LiBaBi (P4/nmm)

LiBaBi was derived from LiBaAs (P4/nmm) by replacing As by Bi.

HSE06: hybrid DFT (VASP), gave the structure
r2SCAN: meta-GGA DFT (VASP), relaxed for itself

Computing times, on virtual CPUs of a shared AMD EPYC server
Method | k-points | One run
HSE06 (VASP) | 5×5×3 | not given
r2SCAN (VASP) | 6×6×4 | not given
MS2 (GPAW) | 6×6×4 | 3.9 min on 2 CPUs
HSE03 (VASP) | 3×3×2 | not given
One run is the wall time to compute the 6-atom cell from scratch, at fixed geometry with those k-points, plus any analysis of its bands, orbitals and charges, which differs between methods. Semilocal runs correct the energies, forces and stresses of HSE06 (VASP) for a coarse k-mesh, and a single run's time leaves them out.

Spin-orbit coupling is left out of the properties listed below, though the crystal holds Bi. For the thermal conductivity, force constants were fitted to randomly displaced supercells, with k-meshes of their own, for the phonons' Boltzmann equation with three-phonon, four-phonon and isotope scattering. The crystal is perfect, ordered and at its 0 K volume, and conduction and scattering by electrons are left out. With r2SCAN or PBEsol, half of about 90 measured crystals came within a fifth and nine in ten within a factor of 2, not counting the softest and most anharmonic, for which no value is given. Where no program gave Born charges under r2SCAN, PBEsol's were used, which in eleven tests changed a value by up to 4%.

The crystal is tetragonal (P4/nmm). Its primitive cell in extended XYZ format, in Å:
6
Lattice="5.0285 0 0 0 5.0285 0 0 0 7.72" pbc="T T T"
Li 0 0 0
Li 2.514 2.514 0
Bi 2.514 0 6.092
Bi 0 2.514 1.628
Ba 2.514 0 2.409
Ba 0 2.514 5.311

At 0 K, PBEsol in the program VASP finds no imaginary vibration at the zone centre.

Property | Method and value
Band gap (eV) | HSE06 gives 0.67, r2SCAN gives 0.54
Formation energy (eV/atom) | HSE06 gives −1.004, r2SCAN gives −1.040
Volume per atom (Å³) | HSE06 gives 32.54, r2SCAN gives 32.70
Mean lattice thermal conductivity at 300 K (W/(m K)) | r2SCAN gives 2.57

In HSE06 the gap is nearly direct; the conduction edge is mainly Ba d. PBEsol in the program VASP disagrees on the band gap, giving 0.11 eV. vdW-DF3-opt1 typically makes a semiconductor's gap 1.2 eV too narrow. VdW-DF3-opt1 in the program Quantum ESPRESSO disagrees on the band gap, giving 0.15 eV.

A sample of this composition has been made, with a cell that fits P63/mmc (Ovchinnikov et al., 2023).